Relaxed structures from a DFT study of interstitial Zn in MoSi2 (P6222)

They can include metastable forms and reference structures, such as a clean host or a free molecule. Learned potentials proposed many of the starting structures, and made any amorphous part.

A periodic cell (Mo24Si48Zn, charge -1, atomic moments summing to 0.8 μB), relaxed in r2SCAN:
73
Lattice="0 -7.9397 -6.5772 0 -7.9397 6.5772 -9.1679 0 -6.5772" pbc="T T T"
Si -7.994 -8.581 -10.93
Mo -7.976 -9.934 -8.79
Si -5.659 -8.597 -8.779
Si -7.999 -7.286 -8.775
Mo -5.746 -5.961 -8.727
Si -7.978 -4.631 -8.736
Si -6.844 -10.635 -6.596
Si -9.166 -9.264 -6.648
Si -4.571 -9.245 -6.568
Mo -6.815 -7.971 -6.616
Si -9.118 -6.667 -6.624
Si -4.561 -6.647 -6.562
Si -6.86 -5.26 -6.571
Mo -9.156 -3.971 -6.555
Mo -4.567 -3.967 -6.553
Si -6.832 -2.677 -6.571
Si -6.844 -13.195 -6.537
Mo -9.135 -11.902 -6.55
Mo -2.297 -7.95 -6.497
Si -9.094 -1.328 -6.503
Si -7.854 -8.874 -4.646
Si -5.651 -15.205 -4.352
Mo -8.002 -13.901 -4.381
Si -7.996 -11.327 -4.355
Mo -5.707 -9.938 -4.392
Mo -1.106 -9.919 -4.366
Si -3.461 -8.593 -4.36
Si -5.727 -7.281 -4.379
Si -1.104 -7.296 -4.362
Mo -3.436 -5.952 -4.373
Mo -7.983 -5.902 -4.447
Si -5.731 -4.618 -4.381
Si -1.165 -4.617 -4.394
Si -7.959 -3.327 -4.393
Si -3.403 -3.318 -4.387
Mo -5.679 -1.987 -4.378
Si -5.739 -12.548 -4.342
Si -3.396 -11.255 -4.349
Mo -3.467 -13.774 -4.199
Si -5.737 -11.268 -2.165
Si -1.16 -11.252 -2.166
Mo -8.005 -9.972 -2.154
Mo -3.467 -9.942 -2.207
Si -5.719 -8.599 -2.174
Si -1.06 -8.608 -2.243
Si -3.473 -7.302 -2.214
Mo -5.694 -5.953 -2.167
Mo -1.097 -5.952 -2.222
Si -8.003 -4.57 -2.196
Si -3.374 -4.628 -2.181
Si -1.131 -3.398 -2.2
Si -5.726 -3.334 -2.189
Mo -3.433 -2.003 -2.16
Si -3.42 -15.222 -2.145
Mo -1.134 -13.802 -2.108
Si -3.404 -12.512 -2.128
Si -7.858 -7.014 -1.924
Mo -2.194 -7.998 -0.206
Si -2.296 -13.203 0.019
Si -2.268 -10.624 -0.019
Si -4.548 -9.224 0.001
Si -4.49 -6.639 0.043
Si -2.288 -5.346 0.019
Mo -4.549 -3.993 0.021
Si -2.261 -2.726 0.05
Si -0.005 -14.56 0.059
Mo -6.82 -7.932 0.069
Si -1.45 -6.984 1.832
Mo -1.153 -9.969 2.142
Si -3.388 -8.563 2.182
Si -1.147 -4.573 2.239
Zn -0.071 -7.885 3.243
Si -1.267 -8.916 4.693

A periodic cell (Mo24Si48Zn, charge -2), relaxed in r2SCAN:
73
Lattice="0 -7.9397 -6.5772 0 -7.9397 6.5772 -9.1679 0 -6.5772" pbc="T T T"
Si -8.103 -8.572 -10.945
Mo -8.051 -9.926 -8.767
Mo -5.773 -5.95 -8.767
Si -5.739 -8.606 -8.75
Si -8.04 -7.277 -8.74
Si -8.011 -4.598 -8.75
Si -4.652 -6.689 -6.651
Si -6.995 -13.182 -6.593
Mo -4.604 -11.886 -6.564
Si -6.909 -10.624 -6.598
Si -4.629 -9.24 -6.617
Mo -2.332 -7.957 -6.624
Mo -6.891 -7.95 -6.572
Si -6.915 -5.236 -6.574
Si -6.927 -2.632 -6.583
Si -9.139 -6.658 -6.511
Mo -3.54 -5.935 -4.662
Mo -5.777 -9.963 -4.486
Si -3.535 -8.605 -4.475
Mo -8.084 -13.875 -4.387
Si -5.813 -12.52 -4.351
Si -8.075 -11.259 -4.38
Si -3.443 -11.227 -4.388
Mo -1.173 -9.896 -4.387
Si -8.048 -8.598 -4.377
Si -5.728 -7.277 -4.398
Si -1.15 -7.235 -4.437
Mo -8.05 -5.936 -4.375
Si -5.792 -4.617 -4.41
Si -1.21 -4.646 -4.364
Si -8.036 -3.293 -4.377
Si -3.443 -3.35 -4.385
Si -5.788 -15.261 -4.314
Mo -5.765 -1.985 -4.345
Si -2.891 -7.122 -2.732
Zn -6.022 -8.645 -2.362
Si -3.5 -15.236 -2.201
Mo -1.18 -13.88 -2.203
Si -3.446 -12.504 -2.198
Si -5.802 -11.184 -2.206
Si -1.201 -11.237 -2.204
Mo -8.148 -9.957 -2.186
Mo -3.398 -9.909 -2.221
Si -8.108 -7.28 -2.178
Mo -5.801 -5.873 -2.187
Si -3.432 -4.681 -2.215
Si -8.038 -4.607 -2.208
Si -5.78 -3.33 -2.199
Si -1.203 -3.343 -2.176
Mo -3.479 -2 -2.208
Si -1.063 -8.605 -2.131
Mo -0.998 -5.948 -2.018
Si -4.33 -7.699 -1.303
Si -2.319 -13.16 -0.069
Si -0.028 -14.579 -0.021
Mo -0.039 -11.899 -0.014
Mo -4.631 -11.833 -0.042
Si -2.289 -10.587 0.005
Si -0.013 -9.242 0.036
Si -2.325 -5.289 0.029
Si -2.309 -2.667 -0.009
Si -0.054 -1.3 0.012
Si -4.64 -9.396 0.125
Mo -2.24 -7.956 0.082
Mo -6.954 -7.933 0.065
Mo -0.017 -3.924 0.064
Si -4.832 -6.342 0.303
Mo -1.168 -9.932 2.2
Si -3.476 -8.587 2.196
Si -1.141 -7.292 2.22
Si -1.194 -4.598 2.194
Mo -3.47 -5.915 2.254
Si -1.165 -8.609 4.388

A periodic cell (Mo24Si48Zn, charge -1, atomic moments summing to 0.9 μB), relaxed in r2SCAN:
73
Lattice="0 -7.9397 -6.5772 0 -7.9397 6.5772 -9.1679 0 -6.5772" pbc="T T T"
Si -8.067 -8.617 -11.017
Si -7.588 -7.196 -9.138
Mo -7.967 -9.965 -8.821
Si -7.999 -4.709 -8.773
Si -5.636 -8.632 -8.725
Mo -5.594 -6.003 -8.602
Zn -9.085 -7.899 -7.741
Si -6.874 -13.209 -6.613
Si -6.806 -10.631 -6.581
Si -4.576 -9.276 -6.556
Mo -2.277 -7.971 -6.571
Mo -9.159 -3.972 -6.556
Si -6.857 -2.685 -6.578
Mo -6.788 -8.009 -6.496
Si -4.532 -6.689 -6.527
Si -6.871 -5.314 -6.542
Si -9.024 -9.521 -6.325
Mo -8.099 -13.939 -4.588
Mo -1.172 -9.975 -4.457
Si -5.747 -15.208 -4.368
Si -5.754 -12.615 -4.35
Si -7.977 -11.328 -4.365
Si -3.452 -11.297 -4.382
Mo -5.705 -9.975 -4.354
Si -3.468 -8.607 -4.4
Si -5.694 -7.304 -4.365
Si -1.126 -7.275 -4.446
Mo -3.453 -5.958 -4.391
Si -5.736 -4.627 -4.383
Si -1.188 -4.632 -4.405
Si -7.979 -3.325 -4.382
Si -3.428 -3.312 -4.382
Mo -5.725 -1.987 -4.383
Si -8 -8.594 -4.329
Mo -8.004 -5.941 -4.318
Si -1.461 -8.632 -2.466
Si -3.439 -15.253 -2.163
Mo -1.152 -13.912 -2.185
Si -3.386 -12.561 -2.169
Si -5.772 -11.323 -2.168
Si -1.153 -11.233 -2.189
Mo -8.03 -9.963 -2.196
Mo -3.462 -9.946 -2.189
Si -5.707 -8.627 -2.179
Si -8.045 -7.311 -2.176
Si -3.519 -7.263 -2.171
Mo -5.726 -5.97 -2.188
Mo -1.196 -5.931 -2.241
Si -7.988 -4.601 -2.188
Si -3.415 -4.627 -2.213
Si -1.171 -3.36 -2.196
Si -5.754 -3.334 -2.209
Mo -3.435 -2.017 -2.182
Si -0.02 -14.632 -0.058
Si -2.304 -13.201 0.002
Mo -4.567 -11.873 0.038
Mo -0.008 -11.904 -0.01
Si -2.281 -10.589 0.005
Si -4.597 -9.251 0.021
Mo -6.88 -7.981 -0.023
Mo -2.336 -7.916 0.042
Si -4.591 -6.668 0.021
Si -2.369 -5.276 -0.015
Mo -4.585 -3.995 -0.007
Si -2.293 -2.701 -0.019
Si -0.011 -1.317 -0.024
Si -0.165 -6.358 0.296
Mo -1.163 -9.951 2.237
Si -3.483 -8.598 2.209
Mo -3.47 -5.961 2.21
Si -1.197 -4.614 2.232
Si -1.173 -7.339 2.259
Si -1.123 -8.629 4.409

A periodic cell (Mo24Si48Zn, charge -1, atomic moments summing to 0.8 μB), relaxed in r2SCAN:
73
Lattice="0 -7.9397 -6.5772 0 -7.9397 6.5772 -9.1679 0 -6.5772" pbc="T T T"
Si -8.095 -8.571 -10.954
Mo -8.046 -9.924 -8.768
Mo -5.765 -5.943 -8.77
Si -8.009 -4.595 -8.752
Si -5.737 -8.603 -8.749
Si -8.044 -7.277 -8.746
Si -6.996 -13.171 -6.599
Mo -4.601 -11.886 -6.568
Si -6.906 -10.618 -6.603
Si -4.625 -9.237 -6.621
Mo -2.327 -7.954 -6.619
Mo -6.895 -7.945 -6.578
Si -4.646 -6.673 -6.639
Si -6.917 -5.234 -6.578
Si -6.916 -2.629 -6.59
Si -9.143 -6.651 -6.527
Mo -3.538 -5.957 -4.622
Mo -5.769 -9.967 -4.496
Si -3.532 -8.605 -4.475
Mo -8.084 -13.872 -4.381
Si -8.07 -11.259 -4.385
Si -3.439 -11.223 -4.389
Mo -1.174 -9.892 -4.389
Si -8.055 -8.594 -4.382
Si -5.733 -7.269 -4.419
Si -1.167 -7.235 -4.42
Mo -8.058 -5.935 -4.384
Si -5.795 -4.617 -4.414
Si -1.203 -4.644 -4.362
Si -3.432 -3.358 -4.381
Si -8.035 -3.291 -4.384
Mo -5.773 -1.976 -4.356
Si -5.794 -15.256 -4.308
Si -5.811 -12.515 -4.349
Si -2.938 -7.186 -2.664
Zn -6.061 -8.633 -2.423
Si -3.496 -15.227 -2.189
Mo -1.176 -13.878 -2.196
Si -3.44 -12.508 -2.197
Si -5.793 -11.176 -2.204
Si -1.197 -11.238 -2.21
Mo -8.148 -9.96 -2.189
Mo -3.397 -9.899 -2.214
Si -8.119 -7.27 -2.186
Mo -5.791 -5.873 -2.204
Si -3.436 -4.684 -2.209
Si -8.034 -4.604 -2.215
Si -5.776 -3.327 -2.205
Si -1.204 -3.342 -2.176
Mo -3.481 -1.997 -2.214
Si -1.053 -8.608 -2.146
Mo -1.025 -5.959 -2.036
Si -4.444 -7.76 -1.233
Si -2.321 -13.173 -0.054
Si -0.025 -14.577 -0.012
Mo -4.627 -11.853 -0.033
Mo -0.034 -11.901 -0.018
Si -2.271 -10.602 -0.002
Si -0.014 -9.244 0.029
Mo -6.93 -7.897 0.043
Si -2.324 -5.278 0.026
Si -2.307 -2.662 -0.011
Si -0.052 -1.293 0.008
Mo -2.262 -7.962 0.057
Mo -0.018 -3.923 0.058
Si -4.548 -9.452 0.185
Si -4.83 -6.312 0.323
Mo -1.17 -9.933 2.194
Si -3.456 -8.575 2.219
Si -1.142 -7.284 2.208
Si -1.19 -4.595 2.192
Mo -3.454 -5.914 2.253
Si -1.162 -8.603 4.385

A periodic cell (Mo54Si108Zn, charge +1, atomic moments summing to 0.8 μB), relaxed in r2SCAN:
163
Lattice="0 0 13.1544 13.7519 0 0 6.876 11.9095 0" pbc="T T T"
Si 2.379 2.704 0.016
Mo 4.593 3.975 0
Mo 9.17 3.962 0.002
Si 11.453 5.271 0
Si 16.047 5.287 0
Si 4.579 6.623 0
Si 9.172 6.64 -0.001
Mo 11.456 7.948 0.002
Mo 16.032 7.936 0
Si 18.247 9.205 0.016
Zn 13.751 0 1.095
Si 3.529 0.706 2.178
Si 8.026 0.651 2.191
Mo 1.199 2.017 2.239
Mo 5.738 1.992 2.192
Mo 10.281 1.999 2.205
Si 3.429 3.338 2.22
Si 7.984 3.337 2.195
Si 12.6 3.306 2.194
Si 5.749 4.624 2.198
Si 10.338 4.621 2.193
Si 14.93 4.623 2.205
Mo 12.61 5.948 2.19
Mo 3.437 5.954 2.198
Mo 8.015 5.961 2.189
Si 5.695 7.284 2.205
Si 10.289 7.286 2.193
Si 14.877 7.284 2.198
Si 8.025 8.601 2.194
Si 12.642 8.57 2.195
Si 17.197 8.57 2.219
Mo 10.344 9.908 2.205
Mo 14.886 9.915 2.194
Mo 19.425 9.889 2.237
Si 17.097 11.202 2.175
Si 12.601 11.256 2.192
Si 12.249 0.641 2.48
Si 8.376 11.268 2.479
Si 10.256 0.635 4.419
Si 5.721 0.655 4.389
Mo 3.463 1.997 4.405
Mo 8.015 1.988 4.386
Mo 12.591 2.009 4.438
Si 5.749 3.325 4.394
Si 10.318 3.341 4.397
Si 14.933 3.343 4.394
Si 3.427 4.627 4.397
Si 7.997 4.622 4.387
Si 12.585 4.622 4.386
Mo 5.728 5.951 4.39
Mo 10.313 5.954 4.38
Mo 14.898 5.957 4.39
Si 8.042 7.286 4.386
Si 12.629 7.285 4.388
Si 17.201 7.282 4.397
Si 5.693 8.565 4.393
Si 10.308 8.567 4.397
Si 14.877 8.582 4.394
Mo 8.038 9.899 4.437
Mo 12.612 9.92 4.388
Mo 17.165 9.911 4.406
Si 10.37 11.273 4.419
Si 14.905 11.254 4.389
Si 1.127 0.704 4.451
Si 19.5 11.205 4.45
Mo 2.294 0.004 6.581
Mo 6.875 0.001 6.573
Si 4.593 1.3 6.58
Si 9.154 1.307 6.587
Si 13.745 1.305 6.603
Si 2.299 2.677 6.584
Si 6.874 2.672 6.578
Si 11.443 2.683 6.592
Mo 4.587 3.977 6.582
Mo 9.163 3.977 6.577
Mo 13.755 3.978 6.581
Si 6.873 5.272 6.578
Si 11.458 5.278 6.577
Si 16.045 5.278 6.581
Si 4.582 6.633 6.581
Si 9.168 6.632 6.577
Si 13.753 6.639 6.579
Mo 6.872 7.932 6.58
Mo 11.463 7.933 6.577
Mo 16.042 7.934 6.583
Si 9.184 9.225 6.592
Si 13.752 9.237 6.578
Si 18.328 9.231 6.584
Si 6.881 10.604 6.603
Si 11.472 10.602 6.587
Si 16.034 10.609 6.58
Mo 18.333 11.907 6.582
Si 12.621 0.657 8.744
Si 8.005 11.252 8.744
Si 3.469 0.65 8.762
Si 8.033 0.65 8.765
Mo 1.15 1.986 8.764
Mo 5.734 1.984 8.763
Mo 10.301 1.986 8.766
Si 3.423 3.329 8.766
Si 8.001 3.319 8.767
Si 12.582 3.342 8.756
Si 5.751 4.615 8.768
Si 10.328 4.623 8.769
Si 14.917 4.633 8.759
Mo 8.024 5.949 8.77
Mo 12.603 5.96 8.77
Mo 17.188 5.955 8.772
Si 5.709 7.276 8.759
Si 10.299 7.286 8.769
Si 14.875 7.294 8.768
Si 8.045 8.566 8.756
Si 12.626 8.588 8.767
Si 17.204 8.58 8.766
Mo 10.323 9.922 8.766
Mo 14.89 9.925 8.763
Mo 19.476 9.923 8.765
Si 12.593 11.259 8.765
Si 17.158 11.259 8.762
Si 1.173 0.62 10.896
Si 5.721 0.651 10.95
Mo 3.462 2.001 10.942
Mo 12.594 2.011 10.911
Si 14.949 3.349 10.927
Si 12.574 4.641 10.949
Si 8.052 7.268 10.949
Si 5.678 8.56 10.928
Mo 8.036 9.899 10.914
Mo 17.164 9.906 10.941
Si 14.904 11.258 10.95
Si 19.452 11.289 10.896
Si 10.266 0.645 10.954
Mo 8.017 1.986 10.956
Si 5.752 3.318 10.953
Si 10.328 3.324 10.96
Si 3.431 4.625 10.958
Si 8.003 4.611 10.96
Mo 5.728 5.946 10.96
Mo 10.312 5.954 10.967
Mo 14.899 5.964 10.961
Si 12.623 7.297 10.96
Si 17.196 7.285 10.958
Si 10.298 8.584 10.959
Si 14.873 8.59 10.954
Mo 12.608 9.923 10.957
Si 10.36 11.264 10.955
Si 13.951 1.623 12.867
Si 6.675 10.288 12.867
Mo 2.351 0.033 13.115
Mo 6.875 0.001 13.148
Si 4.603 1.303 13.128
Si 9.153 1.292 13.14
Si 6.881 2.665 13.148
Mo 13.755 4.006 13.138
Mo 6.87 7.905 13.14
Si 13.745 9.244 13.149
Si 11.473 10.619 13.141
Si 16.023 10.608 13.128
Mo 18.272 11.881 13.111
Si 11.463 2.646 13.151
Si 6.881 5.248 13.151
Si 13.745 6.663 13.152
Si 9.162 9.261 13.152

A periodic cell (Mo54Si108Zn, charge +2), relaxed in r2SCAN:
163
Lattice="0 0 13.1544 13.7519 0 0 6.876 11.9095 0" pbc="T T T"
Si 11.465 2.647 -0.001
Si 2.375 2.711 0.013
Mo 4.594 3.973 0.001
Mo 9.172 3.96 0.003
Si 11.455 5.267 0.001
Si 16.048 5.286 0
Si 4.58 6.624 0
Si 9.172 6.643 0.001
Mo 11.456 7.949 0.003
Mo 16.034 7.937 0.002
Si 18.253 9.2 0.013
Si 9.162 9.262 -0.001
Zn 13.751 0.001 1.095
Si 3.533 0.701 2.181
Si 8.026 0.654 2.194
Mo 1.202 2.008 2.229
Mo 5.737 1.992 2.192
Mo 10.283 1.995 2.205
Si 3.433 3.338 2.217
Si 7.986 3.338 2.195
Si 12.602 3.304 2.193
Si 5.752 4.626 2.197
Si 10.34 4.622 2.192
Si 14.929 4.626 2.203
Mo 12.612 5.946 2.19
Mo 3.438 5.955 2.198
Mo 8.016 5.963 2.19
Si 5.699 7.284 2.203
Si 10.288 7.289 2.192
Si 14.876 7.284 2.197
Si 8.026 8.606 2.193
Si 12.642 8.572 2.195
Si 17.195 8.572 2.217
Mo 10.345 9.916 2.205
Mo 14.891 9.918 2.192
Mo 19.426 9.902 2.23
Si 17.094 11.209 2.18
Si 12.602 11.256 2.194
Si 12.251 0.638 2.483
Si 8.375 11.272 2.482
Si 10.256 0.639 4.42
Si 5.721 0.657 4.39
Mo 3.462 1.996 4.401
Mo 8.019 1.989 4.384
Mo 12.596 2.01 4.433
Si 5.752 3.325 4.393
Si 10.321 3.34 4.396
Si 14.935 3.342 4.394
Si 3.427 4.629 4.397
Si 7.998 4.625 4.387
Si 12.586 4.625 4.386
Mo 5.727 5.954 4.386
Mo 10.313 5.956 4.377
Mo 14.899 5.958 4.386
Si 8.04 7.285 4.386
Si 12.628 7.285 4.386
Si 17.2 7.282 4.397
Si 5.691 8.568 4.394
Si 10.306 8.571 4.396
Si 14.875 8.586 4.393
Mo 8.029 9.902 4.432
Mo 12.607 9.921 4.385
Mo 17.164 9.914 4.401
Si 10.37 11.271 4.42
Si 14.905 11.253 4.39
Si 1.124 0.707 4.453
Si 19.503 11.203 4.453
Mo 2.295 0.001 6.58
Mo 6.876 0 6.574
Mo 11.456 -0.001 6.58
Si 4.594 1.301 6.581
Si 9.156 1.307 6.589
Si 13.747 1.309 6.603
Si 2.299 2.678 6.586
Si 6.875 2.674 6.578
Si 11.445 2.686 6.59
Mo 4.587 3.975 6.581
Mo 9.165 3.975 6.576
Mo 13.755 3.979 6.58
Si 6.875 5.271 6.579
Si 11.459 5.277 6.578
Si 16.046 5.277 6.582
Si 4.582 6.633 6.582
Si 9.168 6.633 6.578
Si 13.753 6.639 6.58
Mo 6.872 7.93 6.58
Mo 11.463 7.935 6.575
Mo 16.04 7.934 6.581
Si 9.182 9.224 6.59
Si 13.752 9.236 6.578
Si 18.328 9.232 6.586
Si 6.881 10.601 6.604
Si 11.471 10.603 6.589
Si 16.033 10.609 6.582
Si 12.622 0.659 8.744
Si 8.007 11.251 8.743
Si 3.469 0.652 8.762
Si 8.035 0.652 8.766
Mo 1.149 1.988 8.767
Mo 5.736 1.985 8.765
Mo 10.304 1.986 8.767
Si 3.423 3.329 8.766
Si 8.001 3.319 8.768
Si 12.579 3.34 8.758
Si 5.753 4.618 8.769
Si 10.329 4.624 8.77
Si 14.917 4.634 8.758
Mo 3.438 5.955 8.773
Mo 8.024 5.951 8.772
Mo 12.604 5.96 8.772
Si 5.71 7.276 8.758
Si 10.299 7.286 8.77
Si 14.875 7.292 8.769
Si 8.049 8.57 8.758
Si 12.626 8.591 8.768
Si 17.204 8.581 8.766
Mo 5.728 9.921 8.768
Mo 10.324 9.924 8.766
Mo 14.891 9.925 8.765
Si 12.593 11.258 8.766
Si 17.159 11.258 8.762
Si 1.174 0.62 10.892
Si 5.721 0.654 10.949
Mo 3.459 2.002 10.946
Mo 12.588 2.004 10.915
Si 14.947 3.347 10.927
Si 5.68 8.563 10.927
Mo 8.038 9.906 10.915
Mo 17.167 9.909 10.946
Si 14.905 11.256 10.949
Si 19.453 11.29 10.893
Si 10.265 0.645 10.953
Mo 8.018 1.985 10.962
Si 5.754 3.32 10.954
Si 10.328 3.322 10.96
Si 3.431 4.628 10.957
Si 8.004 4.615 10.96
Si 12.573 4.64 10.951
Mo 5.731 5.951 10.963
Mo 10.313 5.955 10.969
Mo 14.895 5.959 10.963
Si 8.053 7.27 10.951
Si 12.623 7.295 10.96
Si 17.196 7.282 10.957
Si 10.299 8.588 10.96
Si 14.873 8.59 10.953
Mo 12.608 9.926 10.962
Si 10.361 11.265 10.953
Si 13.953 1.619 12.862
Si 6.676 10.291 12.863
Mo 2.34 0.04 13.117
Mo 6.876 0 13.149
Si 4.606 1.306 13.13
Si 9.157 1.293 13.145
Mo 13.757 4.002 13.142
Mo 6.87 7.908 13.141
Si 11.471 10.617 13.145
Si 16.021 10.604 13.13
Mo 18.287 11.87 13.117
Si 6.882 2.668 13.151
Si 6.883 5.248 13.152
Si 13.744 6.662 13.152
Si 13.745 9.242 13.15

A periodic cell (Mo54Si108Zn), relaxed in r2SCAN:
163
Lattice="0 0 13.1544 13.7519 0 0 6.876 11.9095 0" pbc="T T T"
Si 4.576 1.297 0.008
Si 2.287 2.676 0.006
Mo 4.576 3.974 0.011
Si 16.033 5.271 0.006
Si 4.57 6.64 0.011
Mo 16.037 7.943 0.007
Si 18.326 9.239 0.007
Si 13.743 9.251 0.006
Si 6.871 10.607 0.001
Si 16.035 10.598 0.006
Mo 13.744 11.905 0.006
Mo 12.518 5.931 2.01
Mo 10.29 1.95 2.138
Si 12.554 3.307 2.121
Si 10.318 4.654 2.108
Si 8.025 0.623 2.186
Si 12.638 0.64 2.182
Si 3.45 0.652 2.19
Mo 1.165 1.985 2.183
Mo 5.722 1.979 2.197
Si 3.406 3.324 2.203
Si 7.963 3.327 2.159
Si 5.731 4.625 2.193
Si 14.885 4.664 2.199
Mo 7.987 5.968 2.171
Mo 17.176 5.957 2.205
Si 5.7 7.296 2.192
Si 10.262 7.31 2.155
Si 14.86 7.261 2.219
Si 8.026 8.604 2.181
Si 12.613 8.568 2.182
Si 17.195 8.585 2.205
Mo 10.304 9.93 2.189
Mo 14.893 9.914 2.206
Mo 19.479 9.924 2.193
Si 12.578 11.244 2.192
Si 17.165 11.248 2.194
Si 8.005 11.262 2.187
Si 13.055 4.719 4.011
Si 9.985 3.322 4.103
Mo 12.666 1.968 4.337
Mo 10.256 5.986 4.334
Si 1.143 0.648 4.367
Si 5.694 0.625 4.383
Si 10.317 0.666 4.38
Mo 3.456 1.97 4.396
Mo 7.998 1.978 4.377
Si 5.737 3.314 4.388
Si 15.005 3.303 4.415
Si 3.452 4.607 4.411
Si 7.938 4.669 4.39
Mo 5.729 5.963 4.393
Si 12.638 7.239 4.362
Si 8.03 7.309 4.358
Si 17.237 7.309 4.413
Si 5.712 8.601 4.385
Si 10.292 8.59 4.363
Si 14.886 8.564 4.403
Mo 8.024 9.93 4.386
Mo 12.601 9.907 4.39
Mo 17.204 9.935 4.391
Si 10.338 11.249 4.38
Si 14.929 11.249 4.39
Si 19.517 11.268 4.374
Mo 15.034 5.928 4.548
Zn 11.543 4.025 5.408
Mo 6.882 0.009 6.571
Si 4.598 1.3 6.587
Si 9.177 1.316 6.575
Si 13.827 1.284 6.575
Si 2.325 2.656 6.611
Si 6.876 2.676 6.588
Mo 13.816 3.917 6.648
Mo 4.61 3.961 6.599
Mo 9.146 4.006 6.602
Si 6.867 5.273 6.602
Si 16.095 5.251 6.63
Si 4.588 6.647 6.593
Si 13.762 6.633 6.607
Si 9.103 6.677 6.556
Mo 6.876 7.946 6.577
Mo 11.461 7.968 6.591
Mo 16.063 7.982 6.619
Si 13.764 9.243 6.58
Si 18.336 9.227 6.589
Si 9.171 9.255 6.574
Si 6.883 10.604 6.577
Si 11.471 10.63 6.579
Si 16.047 10.605 6.588
Mo 9.179 11.906 6.576
Mo 18.346 11.894 6.591
Si 11.63 2.395 6.83
Si 11.281 5.576 6.864
Si 8.039 0.649 8.773
Si 12.658 0.627 8.799
Si 3.464 0.653 8.781
Mo 1.18 1.966 8.805
Mo 5.736 1.983 8.776
Mo 10.294 1.969 8.807
Si 3.44 3.315 8.793
Si 7.985 3.324 8.774
Si 12.631 3.343 8.827
Si 5.75 4.625 8.79
Si 10.291 4.592 8.834
Si 14.954 4.615 8.791
Mo 3.454 5.954 8.785
Mo 8.005 5.971 8.782
Mo 12.624 5.979 8.827
Si 5.714 7.293 8.782
Si 10.269 7.32 8.799
Si 14.889 7.303 8.78
Si 8.034 8.601 8.772
Si 12.642 8.616 8.781
Si 17.219 8.595 8.785
Mo 5.737 9.924 8.774
Mo 10.316 9.932 8.768
Mo 14.892 9.94 8.779
Si 17.162 11.246 8.782
Si 8.018 11.258 8.776
Si 12.594 11.268 8.773
Si 1.124 0.64 10.972
Si 10.284 0.633 10.973
Si 5.705 0.653 10.967
Mo 3.447 1.986 10.977
Mo 8.005 1.982 10.966
Mo 12.595 1.976 10.954
Si 5.737 3.319 10.972
Si 10.32 3.308 10.983
Si 14.929 3.318 10.974
Si 3.418 4.625 10.979
Si 7.981 4.624 10.965
Si 12.58 4.623 10.982
Mo 5.721 5.957 10.973
Mo 10.296 5.958 10.959
Mo 14.905 5.96 10.967
Si 8.027 7.302 10.965
Si 12.627 7.322 10.973
Si 17.204 7.293 10.975
Si 5.7 8.591 10.969
Si 10.281 8.614 10.964
Si 14.877 8.599 10.97
Mo 8.012 9.927 10.958
Mo 12.612 9.943 10.954
Mo 17.184 9.922 10.966
Si 10.334 11.267 10.965
Si 14.907 11.26 10.966
Si 19.497 11.251 10.974
Si 9.143 1.281 13.139
Si 13.753 1.305 13.149
Si 6.855 2.662 13.147
Si 11.445 2.652 13.126
Mo 9.141 3.964 13.14
Mo 13.742 3.957 13.127
Si 11.42 5.27 13.095
Si 9.148 6.657 13.14
Si 13.749 6.67 13.127
Mo 11.431 7.993 13.117
Si 9.157 9.254 13.147
Si 11.45 10.608 13.147
Mo 2.286 0 13.153
Si 6.856 5.27 13.151
Mo 6.861 7.949 13.151
Mo 18.334 11.899 13.152
